Relaxed structures: Ti8C4N3O

In Ti8C4N3O, one C atom in 8 (site 1 of 2) was replaced by B or Cl. All runs used one cell of 32 atoms, in which the atoms and the lattice relaxed.

Ti8C4N3O (R-3m), relaxed in HSE06:
{"group": "R-3m", "cell": {"a": 6.01, "c": 14.838}, "sites": [["C", "3a", 0, 0, 0], ["C", "9e", 0, 0.5, 0], ["N", "9d", 0, 0.5, 0.5], ["O", "3b", 0, 0, 0.5], ["Ti", "6c", 0, 0, 0.2507], ["Ti", "18h", 0.0067, 0.5034, 0.7468]]}

Ti8C4N3O (R-3m), relaxed in HISS:
{"group": "R-3m", "cell": {"a": 5.988, "c": 14.793}, "sites": [["C", "3a", 0, 0, 0], ["C", "9e", 0, 0.5, 0], ["N", "9d", 0, 0.5, 0.5], ["O", "3b", 0, 0, 0.5], ["Ti", "6c", 0, 0, 0.2509], ["Ti", "18h", 0.0069, 0.5035, 0.7465]]}

B substituting for C (site 1 of 2) in Ti8C4N3O (R-3m), 1 in 8, relaxed in r2SCAN:
{"group": "R-3m", "cell": {"a": 6.06, "c": 29.883}, "sites": [["B", "3a", 0, 0, 0], ["C", "3b", 0, 0, 0.5], ["C", "9d", 0, 0.5, 0.5], ["C", "9e", 0, 0.5, 0], ["N", "18h", 0.0007, 0.5003, 0.2498], ["O", "6c", 0, 0, 0.2494], ["Ti", "6c", 0, 0, 0.1254], ["Ti", "6c", 0, 0, 0.3744], ["Ti", "18h", 0.0028, 0.5014, 0.6256], ["Ti", "18h", 0.0068, 0.5034, 0.1266]]}

B substituting for C (site 1 of 2) in Ti8C4N3O (R-3m), 1 in 8, relaxed in PBEsol:
{"group": "R-3m", "cell": {"a": 6.019, "c": 29.64}, "sites": [["B", "3a", 0, 0, 0], ["C", "3b", 0, 0, 0.5], ["C", "9d", 0, 0.5, 0.5], ["C", "9e", 0, 0.5, 0], ["N", "18h", 0.0006, 0.5003, 0.2498], ["O", "6c", 0, 0, 0.2494], ["Ti", "6c", 0, 0, 0.1252], ["Ti", "6c", 0, 0, 0.3746], ["Ti", "18h", 0.0018, 0.5009, 0.6253], ["Ti", "18h", 0.0065, 0.5033, 0.1263]]}

B substituting for C (site 1 of 2) in Ti8C4N3O (R-3m), 1 in 8, relaxed in HSE06:
{"group": "R-3m", "cell": {"a": 6.025, "c": 29.731}, "sites": [["B", "3a", 0, 0, 0], ["C", "3b", 0, 0, 0.5], ["C", "9d", 0, 0.5, 0.5], ["C", "9e", 0, 0.5, 0], ["N", "18h", 0.0005, 0.5002, 0.2498], ["O", "6c", 0, 0, 0.2495], ["Ti", "6c", 0, 0, 0.1255], ["Ti", "6c", 0, 0, 0.3743], ["Ti", "18h", 0.0029, 0.5014, 0.6257], ["Ti", "18h", 0.0073, 0.5036, 0.1267]]}

B substituting for C (site 1 of 2) in Ti8C4N3O (R-3m), 1 in 8, relaxed in HISS:
{"group": "R-3m", "cell": {"a": 6.003, "c": 29.647}, "sites": [["B", "3a", 0, 0, 0], ["C", "3b", 0, 0, 0.5], ["C", "9d", 0, 0.5, 0.5], ["C", "9e", 0, 0.5, 0], ["N", "18h", 0.0005, 0.5002, 0.2498], ["O", "6c", 0, 0, 0.2496], ["Ti", "6c", 0, 0, 0.1255], ["Ti", "6c", 0, 0, 0.3743], ["Ti", "18h", 0.0032, 0.5016, 0.6258], ["Ti", "18h", 0.0075, 0.5037, 0.1269]]}

Cl substituting for C (site 1 of 2) in Ti8C4N3O (R-3m), 1 in 8, relaxed in r2SCAN:
{"group": "R-3m", "cell": {"a": 6.116, "c": 29.981}, "sites": [["C", "3b", 0, 0, 0.5], ["C", "9d", 0, 0.5, 0.5], ["C", "9e", 0, 0.5, 0], ["Cl", "3a", 0, 0, 0], ["N", "18h", 0.0001, 0.5001, 0.2498], ["O", "6c", 0, 0, 0.2468], ["Ti", "6c", 0, 0, 0.1248], ["Ti", "6c", 0, 0, 0.3757], ["Ti", "18h", 0.008, 0.504, 0.1271], ["Ti", "18h", 0.0325, 0.5163, 0.3766]]}

Cl substituting for C (site 1 of 2) in Ti8C4N3O (R-3m), 1 in 8, relaxed in PBEsol:
{"group": "R-3m", "cell": {"a": 6.072, "c": 29.716}, "sites": [["C", "3b", 0, 0, 0.5], ["C", "9d", 0, 0.5, 0.5], ["C", "9e", 0, 0.5, 0], ["Cl", "3a", 0, 0, 0], ["N", "18h", 0.0004, 0.5002, 0.7502], ["O", "6c", 0, 0, 0.2465], ["Ti", "6c", 0, 0, 0.1249], ["Ti", "6c", 0, 0, 0.3754], ["Ti", "18h", 0.0075, 0.5037, 0.1267], ["Ti", "18h", 0.0309, 0.5155, 0.3772]]}

Cl substituting for C (site 1 of 2) in Ti8C4N3O (R-3m), 1 in 8, relaxed in HSE06:
{"group": "R-3m", "cell": {"a": 6.081, "c": 29.819}, "sites": [["C", "3b", 0, 0, 0.5], ["C", "9d", 0, 0.5, 0.5], ["C", "9e", 0, 0.5, 0], ["Cl", "3a", 0, 0, 0], ["N", "18h", 0.0001, 0.5, 0.2498], ["O", "6c", 0, 0, 0.2469], ["Ti", "6c", 0, 0, 0.1247], ["Ti", "6c", 0, 0, 0.376], ["Ti", "18h", 0.0083, 0.5041, 0.1273], ["Ti", "18h", 0.033, 0.5165, 0.3761]]}

Cl substituting for C (site 1 of 2) in Ti8C4N3O (R-3m), 1 in 8, relaxed in HISS:
{"group": "R-3m", "cell": {"a": 6.059, "c": 29.748}, "sites": [["C", "3b", 0, 0, 0.5], ["C", "9d", 0, 0.5, 0.5], ["C", "9e", 0, 0.5, 0], ["Cl", "3a", 0, 0, 0], ["N", "18h", 0.0002, 0.5001, 0.2498], ["O", "6c", 0, 0, 0.2468], ["Ti", "6c", 0, 0, 0.1247], ["Ti", "6c", 0, 0, 0.3761], ["Ti", "18h", 0.0086, 0.5043, 0.1275], ["Ti", "18h", 0.0338, 0.5169, 0.3758]]}
